AgMn4O8 (R-3m)

AgMn4O8 was modelled from LiMn4O8 (C2/m) by replacing Li by Ag.

We optimised the atoms and lattice with plane-wave PBEsol in VASP, keeping the symmetry. We then ran MS2 (VASP) on the result. For comparison we relaxed it with the machine-learned potential PET-OMat-S.

Computing times, on virtual CPUs of a shared server
Method | k-points | One run
PBEsol (VASP) | 6×6×6 | 3.1 min on 6 CPUs
MS2 (VASP) | 6×6×6 | 5.9 min on 6 CPUs
PET-OMat-S | n/a | under 1 s on 1 CPU
One run is the wall time to compute the 13-atom cell from scratch, at fixed geometry with those k-points, plus any analysis of its bands, orbitals and charges, which differs between methods.

A machine-learned potential finds that this structure, once disturbed, distorts and gains at least 8 meV per atom. The density of states is a broadened average over interpolated bands, and can be 20% or more from the value at the Fermi level itself. The orbitals' densities at the program's own Fermi level add up to more than the PBEsol density of states. Two such values in three are over 10% too low, and some by half. PBEsol often misses the gap of magnetic compounds like this one. The formation energy's elemental references include antiferromagnetic fcc Mn. Bulk AgMn4O8 was computed with parallel spins. At its relaxed geometry under PBEsol, one antiparallel start ends within 15 meV per magnetic atom, so the true order is left open.

The crystal is trigonal (R-3m). Its primitive cell in extended XYZ format, in Å:
13
Lattice="0 -2.8302 -4.9021 0 2.8302 -4.9021 5.6763 0 3.2681" pbc="T T T"
Ag 2.838 0 -3.268
O 0.993 -1.402 -4.077
O 4.683 0 -4.887
O 0.968 0 -6.536
O 0.993 1.402 -4.077
O 4.683 -1.402 -2.459
O 4.708 0 0
O 0.993 0 -1.649
O 4.683 1.402 -2.459
Mn 0 -1.415 -2.451
Mn 0 0 -4.902
Mn 0 1.415 -2.451
Mn 0 0 0

Property | Method and value
Formation energy (eV/atom) | PBEsol gives −1.534
Spin moment per atom (μB) | PBEsol gives 0.85, MS2 gives 0.85
Volume per atom (Å³) | PBEsol gives 12.12, PET-OMat-S gives 13.17
Density of states within 0.4 eV of E_F (states/eV per atom) | PBEsol gives 0.33, MS2 gives 0.24

It has no band gap in PBEsol, and the states at the Fermi level are mainly Mn d.

At 0 K, PET-OMat-S finds it unstable, with imaginary vibration at the zone centre (down to 261i cm⁻¹).